B4TeSe3S4 (P1)

B4TeSe3S4 was derived from BSeS (P-1) by replacing 25% of the Se by Te in an ordered pattern.

How was it computed?
Structure relaxed by HSE06+D3 in the program VASP. Relaxed separately: r2SCAN+D3(BJ) (our DFT code).

Computing times, on virtual CPUs of a shared AMD EPYC server
Method | k-points | One run
HSE06+D3 (VASP) | 3×3×3 | not given
r2SCAN+D3(BJ) (our DFT code) | 5×4×4 | 2.6 min on 1 CPU
r2SCAN (our DFT code) | 5×4×4 | 75 s on 1 CPU
DD-r2SCANH (VASP) | 3×3×2 | not given
One run is the wall time to compute the 12-atom cell from scratch, at fixed geometry with those k-points, plus any analysis of its bands, orbitals and charges, which differs between methods. One run of DD-r2SCANH (VASP) leaves out the run for its permittivity. Semilocal runs correct the energies, forces and stresses of HSE06+D3 (VASP) for a coarse k-mesh, and a single run's time leaves them out.

Spin-orbit coupling is left out of the properties listed below, though the crystal holds Te. The formation energy's elemental references include the S8 molecule. HSE06+D3 (VASP): In tests on layered crystals, this functional mostly had a layer's own lattice within 1%, but put the layers 2 to 3% too far apart. The HSE06+D3 k-mesh is coarse, which can put its gap about 0.05 eV off.

Where are the atoms?
data_B4TeSe3S4
_symmetry_space_group_name_H-M 'P1'
_symmetry_Int_Tables_number 1
_cell_length_a 6.071
_cell_length_b 6.911
_cell_length_c 8.461
_cell_angle_alpha 108.54
_cell_angle_beta 108.09
_cell_angle_gamma 98.85
loop_
_atom_site_label
_atom_site_fract_x
_atom_site_fract_y
_atom_site_fract_z
B1 0.785 0.6384 0.721
B2 0.2881 0.6523 0.233
B3 0.699 0.3476 0.769
B4 0.2146 0.3499 0.2731
S1 0.1019 0.5797 0.3479
S2 0.5887 0.5801 0.8333
S3 0.403 0.4237 0.1604
S4 0.8817 0.4011 0.6452
Te1 0.9015 0.9221 0.687
Se1 0.3605 0.9006 0.1824
Se2 0.6437 0.1086 0.8331
Se3 0.1322 0.0959 0.3145

What does the calculation predict?
Method | Band gap (eV) | Formation energy (eV/atom) | Volume per atom (Å³)
HSE06+D3 | 2.52 | n/a | 25.59
r2SCAN+D3(BJ) | 1.71 | −0.253 | 23.66

In HSE06+D3 the gap is indirect. Local-orbital LDA in the program CP2K disagrees on the volume per atom, giving 21.48 Å³. The hybrid DD-r2SCANH in the program VASP disagrees on the band gap, giving 3.19 eV.

What is known of its stability?
At 0 K, the machine-learned potential PET-MAD-S 1.6+D3(BJ) finds no imaginary vibration in a supercell of 48 atoms.